Relaxed structures: BiSb3Te6

In a sheet of BiSb3Te6, every Te atom was replaced by S or Se. Each began in the structure of BiSb3Te6, and the atoms and the in-plane lattice relaxed within its symmetry.

A sheet of BiSb3S6, relaxed in PBE (VASP):
10
Lattice="3.9154 0 0 0 7.2421 0 0 0 19.5804" pbc="T T F"
S 1.958 0.909 6.537
S 0 4.957 6.581
Sb 1.958 6.043 7.901
Bi 0 2.264 8.033
S 0 0.223 9.822
S 1.958 3.385 9.828
Sb 1.958 1.418 11.494
Sb 0 4.882 11.798
S 0 2.638 12.961
S 1.958 5.87 13.137

A sheet of BiSb3Se6, relaxed in PBE (VASP):
10
Lattice="4.0903 0 0 0 7.115 0 0 0 19.9191" pbc="T T F"
Se 2.045 1.096 6.484
Se 0 4.825 6.498
Sb 2.045 5.961 8.015
Bi 0 2.356 8.119
Se 0 0.007 9.994
Se 2.045 3.537 10.028
Sb 2.045 1.208 11.82
Sb 0 4.731 11.972
Se 0 2.383 13.414
Se 2.045 5.914 13.452
